Crystal record: CdMgAsCl (P3m1)

This crystal was built from CdHgAsCl (P3m1; itself made from CdS by substitution) by replacing Hg by Mg.

The geometry is from PBE+D3(BJ) (GPAW, 550 eV cutoff) under symmetry constraints. Single-point runs followed with the hybrid HSE06 (VASP). Values from LDA (VASP) follow a separate relaxation.

Computing times, on virtual CPUs of a shared server
Method | k-points | One run
PBE+D3(BJ) (GPAW) | 9×9×5 | 1.7 min on 2 CPUs
LDA (VASP) | 9×9×5 | not given
r2SCAN+rVV10 (VASP) | 9×9×5 | not given
HSE06 (VASP) | 5×5×3 | not given
One run is the wall time to compute the 4-atom cell from scratch, at fixed geometry with those k-points, plus any analysis of its bands, orbitals and charges, which differs between methods.

A machine-learned potential finds that this structure, once disturbed, distorts and gains at least 179 meV per atom.

Trigonal, P3m1 (No. 156), with a = 4.402 Å, c = 6.595 Å
Cl 1b (1/3, 2/3, 0.852)
As 1a (0, 0, 0.413)
Cd 1a (0, 0, 0.033)
Mg 1b (1/3, 2/3, 0.457)

Mg has 3 As at 2.56 and 1 Cl at 2.61 Å; Cd has 1 As at 2.50 and 3 Cl at 2.81 Å.

Method | Band gap (eV) | Formation energy (eV/atom) | Volume per atom (Å³)
PBE+D3(BJ) | 0.00 | −0.556 | 27.67
HSE06 | 0.36 | n/a | n/a
LDA | 0.00 | −0.580 | 26.46

It has no band gap in PBE+D3(BJ). Local-orbital optB88-vdW in the program CP2K has no result, as it failed a test of convergence.